Relaxed structures: Cd3Zn3S4Se2

One point defect at a time was put into Cd3Zn3S4Se2: Zn vacancy (next to 1 S and 3 Se); S-on-Se antisite (next to 1 Cd and 3 Zn); Se vacancy (next to 3 Cd and 1 Zn). The perfect cell has 36 atoms. Its lattice was held, and the atoms relaxed.

Cd3Zn3S4Se2 (P3m1), relaxed in PBE (VASP):
{"group": "P3m1", "cell": {"a": 4.074, "c": 20.207}, "sites": [["Cd", "1a", 0, 0, 0.9955], ["Cd", "1b", "1/3", "2/3", 0.6721], ["Cd", "1c", "2/3", "1/3", 0.1694], ["S", "1a", 0, 0, 0.1218], ["S", "1b", "1/3", "2/3", 0.4592], ["S", "1b", "1/3", "2/3", 0.7984], ["S", "1c", "2/3", "1/3", 0.9485], ["Se", "1a", 0, 0, 0.6155], ["Se", "1c", "2/3", "1/3", 0.3014], ["Zn", "1a", 0, 0, 0.4931], ["Zn", "1b", "1/3", "2/3", 0.3427], ["Zn", "1c", "2/3", "1/3", 0.8323]]}

A neutral Zn vacancy (next to 1 S and 3 Se) in Cd3Zn3S4Se2 (P3m1), 36-atom cell, spin-polarized, relaxed in PBE (VASP):
{"group": "P31m", "cell": {"a": 7.057, "c": 20.207}, "sites": [["Cd", "1a", 0, 0, 0.3278], ["Cd", "2b", "1/3", "2/3", 0.3274], ["Cd", "3c", 0, 0.3352, 0.8277], ["Cd", "3c", 0, 0.6667, 0.0029], ["S", "1a", 0, 0, 0.2017], ["S", "1a", 0, 0, 0.5426], ["S", "2b", "1/3", "2/3", 0.2015], ["S", "2b", "1/3", "2/3", 0.5412], ["S", "3c", 0, 0.3334, 0.051], ["S", "3c", 0, 0.6681, 0.8773], ["Se", "3c", 0, 0.3288, 0.6972], ["Se", "3c", 0, 0.6663, 0.3857], ["Zn", "2b", "1/3", "2/3", 0.6592], ["Zn", "3c", 0, 0.3331, 0.1666], ["Zn", "3c", 0, 0.6758, 0.5123]]}

A neutral S-on-Se antisite (next to 1 Cd and 3 Zn) in Cd3Zn3S4Se2 (P3m1), 36-atom cell, relaxed in PBE (VASP):
{"group": "P31m", "cell": {"a": 7.057, "c": 20.207}, "sites": [["Cd", "1a", 0, 0, 0.8258], ["Cd", "2b", "1/3", "2/3", 0.8304], ["Cd", "3c", 0, 0.3323, 0.0034], ["Cd", "3c", 0, 0.6668, 0.3283], ["S", "1a", 0, 0, 0.0513], ["S", "1a", 0, 0, 0.6977], ["S", "2b", "1/3", "2/3", 0.0506], ["S", "3c", 0, 0.3303, 0.8768], ["S", "3c", 0, 0.6665, 0.2017], ["S", "3c", 0, 0.6681, 0.5422], ["Se", "2b", "1/3", "2/3", 0.6984], ["Se", "3c", 0, 0.3336, 0.3853], ["Zn", "1a", 0, 0, 0.1676], ["Zn", "2b", "1/3", "2/3", 0.1671], ["Zn", "3c", 0, 0.3334, 0.508], ["Zn", "3c", 0, 0.6777, 0.659]]}

A neutral Se vacancy (next to 3 Cd and 1 Zn) in Cd3Zn3S4Se2 (P3m1), 36-atom cell, relaxed in PBE (VASP):
{"group": "P31m", "cell": {"a": 7.057, "c": 20.207}, "sites": [["Cd", "1a", 0, 0, 0.0078], ["Cd", "2b", "1/3", "2/3", 0.0062], ["Cd", "3c", 0, 0.2532, 0.3345], ["Cd", "3c", 0, 0.6674, 0.8308], ["S", "1a", 0, 0, 0.8787], ["S", "2b", "1/3", "2/3", 0.8777], ["S", "3c", 0, 0.3306, 0.2057], ["S", "3c", 0, 0.3321, 0.536], ["S", "3c", 0, 0.6653, 0.0534], ["Se", "2b", "1/3", "2/3", 0.3749], ["Se", "3c", 0, 0.6677, 0.6962], ["Zn", "1a", 0, 0, 0.5228], ["Zn", "2b", "1/3", "2/3", 0.495], ["Zn", "3c", 0, 0.3359, 0.6546], ["Zn", "3c", 0, 0.6675, 0.1716]]}
